Relaxed structures: W2Pt4Ni3

The outermost plane of Ni on both faces of a (100) film of W2Pt4Ni3 was replaced by Co, Cu or Pd. The film has 18 atoms in its cell. They relaxed, at the in-plane lattice that an earlier step gave it.

A (100) film of W2Pt4Ni3, about 8 Å thick (on the ordered crystal's own axes), relaxed in PBEsol:
18
Lattice="3.7699 0 0 0 7.9652 0 0 0 19.8705" pbc="T T F"
Pt 0 7.785 6.635
Ni 0 2.69 6.724
W 0 5.263 6.763
Pt 1.885 3.917 7.739
Ni 1.885 6.549 7.789
Pt 1.885 1.27 7.892
W 0 0.016 9.239
Pt 0 5.182 9.289
Ni 0 2.518 9.369
Ni 1.885 1.254 10.502
W 1.885 3.756 10.632
Pt 1.885 6.555 10.582
Pt 0 2.502 11.979
Ni 0 5.188 12.081
Pt 0 7.82 12.131
Ni 1.885 1.082 13.146
W 1.885 6.474 13.107
Pt 1.885 3.952 13.236

A (100) film of W2Pt4Ni3, about 8 Å thick (on the ordered crystal's own axes), relaxed in r2SCAN:
18
Lattice="3.7699 0 0 0 7.9652 0 0 0 19.8705" pbc="T T F"
Pt 0 7.777 6.598
Ni 0 2.701 6.661
W 0 5.257 6.752
Pt 1.885 3.909 7.712
Ni 1.885 6.546 7.76
Pt 1.885 1.269 7.872
W 0 0.022 9.223
Pt 0 5.179 9.282
Ni 0 2.518 9.372
Ni 1.885 1.254 10.499
W 1.885 3.75 10.647
Pt 1.885 6.558 10.588
Pt 0 2.503 11.999
Ni 0 5.191 12.11
Pt 0 7.828 12.159
W 1.885 6.48 13.119
Ni 1.885 1.071 13.21
Pt 1.885 3.96 13.272

A (100) film of W2Pt4Ni3, about 8 Å thick (on the ordered crystal's own axes), with Co for the outermost Ni, spin-polarized, relaxed in PBEsol:
18
Lattice="3.7699 0 0 0 7.9652 0 0 0 19.6015" pbc="T T F"
Co 0 2.713 6.545
Pt 0 7.735 6.489
W 0 5.186 6.621
Pt 1.885 1.24 7.744
Pt 1.885 3.873 7.681
Ni 1.885 6.519 7.651
W 0 7.963 9.084
Ni 0 2.514 9.23
Pt 0 5.182 9.166
Ni 1.885 1.258 10.372
Pt 1.885 6.556 10.435
W 1.885 3.774 10.517
Pt 0 2.532 11.858
Pt 0 7.865 11.92
Ni 0 5.218 11.95
W 1.885 6.551 12.981
Co 1.885 1.059 13.057
Pt 1.885 4.002 13.113

A (100) film of W2Pt4Ni3, about 8 Å thick (on the ordered crystal's own axes), with Co for the outermost Ni, spin-polarized, relaxed in r2SCAN (doubtful):
18
Lattice="3.7699 0 0 0 7.9652 0 0 0 19.6015" pbc="T T F"
Co 0 2.594 6.398
Pt 0 7.772 6.478
W 0 5.256 6.584
Pt 1.885 3.899 7.558
Ni 1.885 6.53 7.625
Pt 1.885 1.259 7.756
W 0 0.01 9.107
Ni 0 2.516 9.216
Pt 0 5.166 9.155
Ni 1.885 1.256 10.385
Pt 1.885 6.571 10.447
W 1.885 3.762 10.494
Pt 0 2.513 11.845
Ni 0 5.207 11.977
Pt 0 7.838 12.044
W 1.885 6.481 13.018
Pt 1.885 3.965 13.123
Co 1.885 1.178 13.204

A (100) film of W2Pt4Ni3, about 8 Å thick (on the ordered crystal's own axes), with Cu for the outermost Ni, relaxed in PBEsol:
18
Lattice="3.7699 0 0 0 7.9652 0 0 0 19.6015" pbc="T T F"
Cu 0 2.58 6.519
Pt 0 7.81 6.514
W 0 5.327 6.628
Pt 1.885 3.938 7.537
Ni 1.885 6.568 7.66
Pt 1.885 1.273 7.778
W 0 0.022 9.132
Pt 0 5.176 9.146
Ni 0 2.524 9.215
Ni 1.885 1.248 10.386
W 1.885 3.75 10.469
Pt 1.885 6.562 10.456
Pt 0 2.499 11.823
Ni 0 5.169 11.942
Pt 0 7.799 12.064
W 1.885 6.41 12.973
Cu 1.885 1.192 13.083
Pt 1.885 3.927 13.088

A (100) film of W2Pt4Ni3, about 8 Å thick (on the ordered crystal's own axes), with Cu for the outermost Ni, relaxed in r2SCAN:
18
Lattice="3.7699 0 0 0 7.9652 0 0 0 19.6015" pbc="T T F"
Cu 0 2.568 6.46
Pt 0 7.805 6.481
W 0 5.327 6.615
Pt 1.885 3.933 7.489
Ni 1.885 6.568 7.643
Pt 1.885 1.275 7.758
W 0 0.025 9.12
Pt 0 5.167 9.139
Ni 0 2.519 9.217
Ni 1.885 1.253 10.385
W 1.885 3.747 10.481
Pt 1.885 6.571 10.463
Pt 0 2.497 11.843
Ni 0 5.169 11.959
Pt 0 7.804 12.112
W 1.885 6.41 12.986
Cu 1.885 1.204 13.142
Pt 1.885 3.932 13.121

A (100) film of W2Pt4Ni3, about 8 Å thick (on the ordered crystal's own axes), with Pd for the outermost Ni, relaxed in PBEsol:
18
Lattice="3.7699 0 0 0 7.9652 0 0 0 19.6015" pbc="T T F"
Pd 0 2.673 6.241
Pt 0 7.777 6.478
W 0 5.291 6.637
Pt 1.885 3.922 7.621
Ni 1.885 6.554 7.651
Pt 1.885 1.261 7.775
W 0 0.026 9.101
Ni 0 2.52 9.228
Pt 0 5.18 9.159
Ni 1.885 1.252 10.374
Pt 1.885 6.557 10.442
W 1.885 3.746 10.501
Pt 0 2.511 11.827
Ni 0 5.183 11.951
Pt 0 7.815 11.98
W 1.885 6.446 12.964
Pt 1.885 3.96 13.124
Pd 1.885 1.099 13.36

A (100) film of W2Pt4Ni3, about 8 Å thick (on the ordered crystal's own axes), with Pd for the outermost Ni, relaxed in r2SCAN:
18
Lattice="3.7699 0 0 0 7.9652 0 0 0 19.6015" pbc="T T F"
Pd 0 2.694 6.127
Pt 0 7.759 6.438
W 0 5.274 6.631
Pt 1.885 3.904 7.592
Ni 1.885 6.545 7.624
Pt 1.885 1.256 7.741
W 0 0.032 9.079
Ni 0 2.514 9.236
Pt 0 5.169 9.159
Ni 1.885 1.258 10.365
Pt 1.885 6.568 10.443
W 1.885 3.74 10.522
Pt 0 2.516 11.861
Ni 0 5.192 11.977
Pt 0 7.833 12.009
W 1.885 6.463 12.971
Pt 1.885 3.978 13.163
Pd 1.885 1.078 13.474
